Relaxed structures: Si2CGe

In Si2CGe, one Si atom in 18 (4-fold site) was replaced by B, Al or Ga. All runs used one cell of 36 atoms, in which the atoms and the lattice relaxed.

B substituting for Si (4-fold site) in Si2CGe (P3m1), 1 in 18, relaxed in PBEsol (GPAW):
{"group": "R3m", "cell": {"a": 10.161, "c": 17.757}, "sites": [["B", "3a", 0, 0, 0.076], ["C", "3a", 0, 0, 0.1695], ["C", "3a", 0, 0, 0.5131], ["C", "3a", 0, 0, 0.8479], ["C", "18c", 0.0013, 0.3334, 0.514], ["Ge", "9b", 0.1975, 0.0988, 0.0155], ["Ge", "9b", 0.221, 0.1105, 0.6746], ["Ge", "9b", 0.2219, 0.4439, 0.007], ["Si", "3a", 0, 0, 0.4064], ["Si", "3a", 0, 0, 0.7412], ["Si", "9b", 0.2189, 0.1094, 0.2059], ["Si", "9b", 0.221, 0.1105, 0.8797], ["Si", "9b", 0.2222, 0.1111, 0.5417], ["Si", "18c", 0.0004, 0.3354, 0.4064]]}

Al substituting for Si (4-fold site) in Si2CGe (P3m1), 1 in 18, relaxed in PBEsol (GPAW):
{"group": "R3m", "cell": {"a": 10.116, "c": 18.193}, "sites": [["Al", "3a", 0, 0, 0.083], ["C", "3a", 0, 0, 0.1905], ["C", "3a", 0, 0, 0.5146], ["C", "3a", 0, 0, 0.8432], ["C", "18c", 0.0022, 0.3351, 0.8464], ["Ge", "9b", 0.2148, 0.1074, 0.0027], ["Ge", "9b", 0.2202, 0.4403, 0.3417], ["Ge", "9b", 0.2219, 0.4439, 0.0107], ["Si", "3a", 0, 0, 0.4095], ["Si", "3a", 0, 0, 0.738], ["Si", "9b", 0.2217, 0.1108, 0.2123], ["Si", "9b", 0.2217, 0.4434, 0.2092], ["Si", "9b", 0.2222, 0.4444, 0.5388], ["Si", "18c", 0.0085, 0.3386, 0.7411]]}

Ga substituting for Si (4-fold site) in Si2CGe (P3m1), 1 in 18, relaxed in PBEsol (GPAW) (doubtful):
{"group": "R3m", "cell": {"a": 10.147, "c": 18.154}, "sites": [["C", "3a", 0, 0, 0.1889], ["C", "3a", 0, 0, 0.5141], ["C", "3a", 0, 0, 0.845], ["C", "18c", 0.0016, 0.3348, 0.8466], ["Ga", "3a", 0, 0, 0.0777], ["Ge", "9b", 0.2214, 0.4428, 0.3416], ["Ge", "9b", 0.2215, 0.4431, 0.6711], ["Ge", "9b", 0.222, 0.444, 0.0099], ["Si", "3a", 0, 0, 0.4085], ["Si", "3a", 0, 0, 0.7395], ["Si", "9b", 0.2209, 0.1104, 0.2114], ["Si", "9b", 0.222, 0.4439, 0.209], ["Si", "9b", 0.2222, 0.4443, 0.5401], ["Si", "18c", 0.004, 0.3363, 0.7412]]}
